Relaxed structures: Pd3In

Biaxial strain was applied to Pd3In in the (111) plane. Positive strain is tensile. The atoms and the rest of the lattice relaxed, so that the only stress is the imposed one.

Pd3In (Pm-3m), -1.5% biaxial strain in the (111) plane, relaxed in r2SCAN (our DFT code):
{"group": "R-3m", "cell": {"a": 5.57, "c": 7.021}, "sites": [["In", "3a", 0, 0, 0], ["Pd", "9e", 0, 0.5, 0]]}

Pd3In (Pm-3m), -1.5% biaxial strain in the (111) plane, relaxed in PBEsol (VASP):
{"group": "R-3m", "cell": {"a": 5.531, "c": 6.97}, "sites": [["In", "3a", 0, 0, 0], ["Pd", "9e", 0, 0.5, 0]]}

Pd3In (Pm-3m), -1.5% biaxial strain in the (111) plane, relaxed in LDA (our DFT code):
{"group": "R-3m", "cell": {"a": 5.476, "c": 6.903}, "sites": [["In", "3a", 0, 0, 0], ["Pd", "9e", 0, 0.5, 0]]}

Pd3In (Pm-3m), -1.5% biaxial strain in the (111) plane, relaxed in OFR2 (VASP):
{"group": "R-3m", "cell": {"a": 5.539, "c": 6.982}, "sites": [["In", "3a", 0, 0, 0], ["Pd", "9e", 0, 0.5, 0]]}

Pd3In (Pm-3m), -1.5% biaxial strain in the (111) plane, relaxed in r2SCAN+SOC (our DFT code):
{"group": "R-3m", "cell": {"a": 5.57, "c": 7.02}, "sites": [["In", "3a", 0, 0, 0], ["Pd", "9e", 0, 0.5, 0]]}

Pd3In (Pm-3m), -1.5% biaxial strain in the (111) plane, relaxed in HSE06 (our DFT code):
{"group": "R-3m", "cell": {"a": 5.577, "c": 7.028}, "sites": [["In", "3a", 0, 0, 0], ["Pd", "9e", 0, 0.5, 0]]}

Pd3In (Pm-3m), -0.75% biaxial strain in the (111) plane, relaxed in r2SCAN (our DFT code):
{"group": "R-3m", "cell": {"a": 5.613, "c": 6.973}, "sites": [["In", "3a", 0, 0, 0], ["Pd", "9e", 0, 0.5, 0]]}

Pd3In (Pm-3m), -0.75% biaxial strain in the (111) plane, relaxed in PBEsol (VASP):
{"group": "R-3m", "cell": {"a": 5.573, "c": 6.923}, "sites": [["In", "3a", 0, 0, 0], ["Pd", "9e", 0, 0.5, 0]]}

Pd3In (Pm-3m), -0.75% biaxial strain in the (111) plane, relaxed in LDA (our DFT code):
{"group": "R-3m", "cell": {"a": 5.518, "c": 6.856}, "sites": [["In", "3a", 0, 0, 0], ["Pd", "9e", 0, 0.5, 0]]}

Pd3In (Pm-3m), -0.75% biaxial strain in the (111) plane, relaxed in OFR2 (VASP):
{"group": "R-3m", "cell": {"a": 5.581, "c": 6.934}, "sites": [["In", "3a", 0, 0, 0], ["Pd", "9e", 0, 0.5, 0]]}

Pd3In (Pm-3m), -0.75% biaxial strain in the (111) plane, relaxed in r2SCAN+SOC (our DFT code):
{"group": "R-3m", "cell": {"a": 5.612, "c": 6.973}, "sites": [["In", "3a", 0, 0, 0], ["Pd", "9e", 0, 0.5, 0]]}

Pd3In (Pm-3m), -0.75% biaxial strain in the (111) plane, relaxed in HSE06 (our DFT code):
{"group": "R-3m", "cell": {"a": 5.619, "c": 6.981}, "sites": [["In", "3a", 0, 0, 0], ["Pd", "9e", 0, 0.5, 0]]}

Pd3In (Pm-3m), +0.75% biaxial strain in the (111) plane, relaxed in r2SCAN (our DFT code):
{"group": "R-3m", "cell": {"a": 5.698, "c": 6.879}, "sites": [["In", "3a", 0, 0, 0], ["Pd", "9e", 0, 0.5, 0]]}

Pd3In (Pm-3m), +0.75% biaxial strain in the (111) plane, relaxed in PBEsol (VASP):
{"group": "R-3m", "cell": {"a": 5.657, "c": 6.832}, "sites": [["In", "3a", 0, 0, 0], ["Pd", "9e", 0, 0.5, 0]]}

Pd3In (Pm-3m), +0.75% biaxial strain in the (111) plane, relaxed in LDA (our DFT code):
{"group": "R-3m", "cell": {"a": 5.601, "c": 6.762}, "sites": [["In", "3a", 0, 0, 0], ["Pd", "9e", 0, 0.5, 0]]}

Pd3In (Pm-3m), +0.75% biaxial strain in the (111) plane, relaxed in OFR2 (VASP):
{"group": "R-3m", "cell": {"a": 5.665, "c": 6.84}, "sites": [["In", "3a", 0, 0, 0], ["Pd", "9e", 0, 0.5, 0]]}

Pd3In (Pm-3m), +0.75% biaxial strain in the (111) plane, relaxed in r2SCAN+SOC (our DFT code):
{"group": "R-3m", "cell": {"a": 5.697, "c": 6.879}, "sites": [["In", "3a", 0, 0, 0], ["Pd", "9e", 0, 0.5, 0]]}

Pd3In (Pm-3m), +0.75% biaxial strain in the (111) plane, relaxed in HSE06 (our DFT code):
{"group": "R-3m", "cell": {"a": 5.704, "c": 6.887}, "sites": [["In", "3a", 0, 0, 0], ["Pd", "9e", 0, 0.5, 0]]}

Pd3In (Pm-3m), +1.5% biaxial strain in the (111) plane, relaxed in r2SCAN (our DFT code):
{"group": "R-3m", "cell": {"a": 5.74, "c": 6.833}, "sites": [["In", "3a", 0, 0, 0], ["Pd", "9e", 0, 0.5, 0]]}

Pd3In (Pm-3m), +1.5% biaxial strain in the (111) plane, relaxed in PBEsol (VASP):
{"group": "R-3m", "cell": {"a": 5.699, "c": 6.786}, "sites": [["In", "3a", 0, 0, 0], ["Pd", "9e", 0, 0.5, 0]]}

Pd3In (Pm-3m), +1.5% biaxial strain in the (111) plane, relaxed in LDA (our DFT code):
{"group": "R-3m", "cell": {"a": 5.643, "c": 6.715}, "sites": [["In", "3a", 0, 0, 0], ["Pd", "9e", 0, 0.5, 0]]}

Pd3In (Pm-3m), +1.5% biaxial strain in the (111) plane, relaxed in OFR2 (VASP):
{"group": "R-3m", "cell": {"a": 5.708, "c": 6.794}, "sites": [["In", "3a", 0, 0, 0], ["Pd", "9e", 0, 0.5, 0]]}

Pd3In (Pm-3m), +1.5% biaxial strain in the (111) plane, relaxed in r2SCAN+SOC (our DFT code):
{"group": "R-3m", "cell": {"a": 5.739, "c": 6.832}, "sites": [["In", "3a", 0, 0, 0], ["Pd", "9e", 0, 0.5, 0]]}

Pd3In (Pm-3m), +1.5% biaxial strain in the (111) plane, relaxed in HSE06 (our DFT code):
{"group": "R-3m", "cell": {"a": 5.747, "c": 6.84}, "sites": [["In", "3a", 0, 0, 0], ["Pd", "9e", 0, 0.5, 0]]}

Pd3In (Pm-3m), +1.5% biaxial strain in the (111) plane, other dimensions held, relaxed in r2SCAN (our DFT code):
{"group": "R-3m", "cell": {"a": 5.74, "c": 6.926}, "sites": [["In", "3a", 0, 0, 0], ["Pd", "9e", 0, 0.5, 0]]}

Pd3In (Pm-3m), +1.5% biaxial strain in the (111) plane, other dimensions held, relaxed in PBEsol (VASP):
{"group": "R-3m", "cell": {"a": 5.699, "c": 6.877}, "sites": [["In", "3a", 0, 0, 0], ["Pd", "9e", 0, 0.5, 0]]}

Pd3In (Pm-3m), +1.5% biaxial strain in the (111) plane, other dimensions held, relaxed in LDA (our DFT code):
{"group": "R-3m", "cell": {"a": 5.643, "c": 6.809}, "sites": [["In", "3a", 0, 0, 0], ["Pd", "9e", 0, 0.5, 0]]}

Pd3In (Pm-3m), +1.5% biaxial strain in the (111) plane, other dimensions held, relaxed in OFR2 (VASP):
{"group": "R-3m", "cell": {"a": 5.708, "c": 6.887}, "sites": [["In", "3a", 0, 0, 0], ["Pd", "9e", 0, 0.5, 0]]}

Pd3In (Pm-3m), +1.5% biaxial strain in the (111) plane, other dimensions held, relaxed in r2SCAN+SOC (our DFT code):
{"group": "R-3m", "cell": {"a": 5.739, "c": 6.925}, "sites": [["In", "3a", 0, 0, 0], ["Pd", "9e", 0, 0.5, 0]]}

Pd3In (Pm-3m), +1.5% biaxial strain in the (111) plane, other dimensions held, relaxed in HSE06 (our DFT code):
{"group": "R-3m", "cell": {"a": 5.747, "c": 6.934}, "sites": [["In", "3a", 0, 0, 0], ["Pd", "9e", 0, 0.5, 0]]}
